Monoclinic Sc4PdPtCd2Zn4 from first principles

Sc4PdPtCd2Zn4 was modelled from Sc2PtCdZn2 (Amm2; itself made from ScCuZn by substitution) by replacing 50% of the Pt by Pd in an ordered pattern.

We optimised the atoms and lattice with plane-wave PBEsol in GPAW, keeping the symmetry. For comparison we relaxed it with the machine-learned potential PET-OMAD-S.

Computing times, on virtual CPUs of a shared server
Method | k-points | One run
PBEsol (GPAW) | 4×7×7 | 9.3 min on 8 CPUs
PET-OMAD-S | n/a | under 1 s on 1 CPU
One run is the wall time to compute the 12-atom cell from scratch, at fixed geometry with those k-points, plus any analysis of its bands, orbitals and charges, which differs between methods.

The density of states is a broadened average over interpolated bands, and can be 20% or more from the value at the Fermi level itself. A review of the runs doubts the density of states, as the average over energy may be far from the value at the Fermi level itself, and can even change the other way.

The crystal is monoclinic (Cm). Its primitive cell in POSCAR format:
Sc4PdPtCd2Zn4
1.0
8.6798 0 -0.0088
-0.0045 2.673 4.482
-0.0045 -2.673 4.482
Sc Zn Cd Pd Pt
4 4 2 1 1
Direct
0.2934 0.3326 0.3326
0.1869 0.6724 0.6724
0.8145 0.674 0.674
0.7054 0.3339 0.3339
0.499 0.8352 0.8352
0.0011 0.1762 0.6567
0.0011 0.6567 0.1762
0.0001 0.1664 0.1664
0.4991 0.8347 0.3394
0.4991 0.3394 0.8347
0.2402 0.9905 0.9905
0.7601 0.9879 0.9879

Property | PBEsol | PET-OMAD-S
Formation energy (eV/atom) | −0.512 | −0.524
Volume per atom (Å³) | 17.33 | 17.31
Bulk modulus (GPa) | n/a | 103
Density of states within 0.4 eV of E_F (states/eV per atom) | 0.77 | n/a

It has no band gap in PBEsol.

At 0 K, PET-OMAD-S finds no imaginary vibration in a supercell of 48 atoms.